Crystal record: TaNbTi4Mo2 (P-4m2)

TaNbTi4Mo2 was modelled from TaNbW4Mo2 (P-4m2) by replacing W by Ti.

Method
VASP relaxed the cell in r2SCAN, with PBE PAW potentials (Ti_sv, Nb_sv, Mo_sv, Ta_pv), a 450 eV cutoff, Gaussian smearing of 0.1 eV. A copy was also relaxed with PBEsol (Quantum ESPRESSO) and the machine-learned potential PET-OMat-S.

Computing times, on virtual CPUs of a shared AMD EPYC server
Method | k-points | One run
r2SCAN (VASP) | 9×9×6 | not given
r2SCAN (GPAW) | 9×9×6 | 8 min on 8 CPUs
PBEsol (Quantum ESPRESSO) | 9×9×6 | not given
OFR2 (VASP) | 9×9×6 | not given
PET-OMat-S | n/a | under 1 s on 1 CPU
One run is the wall time to compute the 8-atom cell from scratch, at fixed geometry with those k-points, plus any analysis of its bands, orbitals and charges, which differs between methods.

The density of states is a broadened average over interpolated bands, and can be 20% or more from the value at the Fermi level itself.

Structure
The crystal is tetragonal (P-4m2). Its primitive cell in POSCAR format:
TaNbTi4Mo2
1.0
4.5552 0 0
0 4.5552 0
0 0 6.4458
Nb Mo Ta Ti
1 2 1 4
Direct
0.5 0.5 0.5
0 0.5 0.7496
0.5 0 0.2504
0 0 0
0.5 0.5 0
0 0 0.5
0 0.5 0.2525
0.5 0 0.7475

Properties
Property | r2SCAN | PBEsol | PET-OMat-S
Formation energy (eV/atom) | −0.015 | −0.029 | −0.026
Volume per atom (Å³) | 16.72 | 16.18 | 16.87
Bulk modulus (GPa) | n/a | n/a | 148
Density of states at E_F (states/eV per atom) | 1.75 | 1.79 | n/a

It has no band gap in r2SCAN, and the states at the Fermi level are mainly Ti d.

Stability
At 0 K, PET-OMat-S finds no imaginary vibration in a supercell of 64 atoms.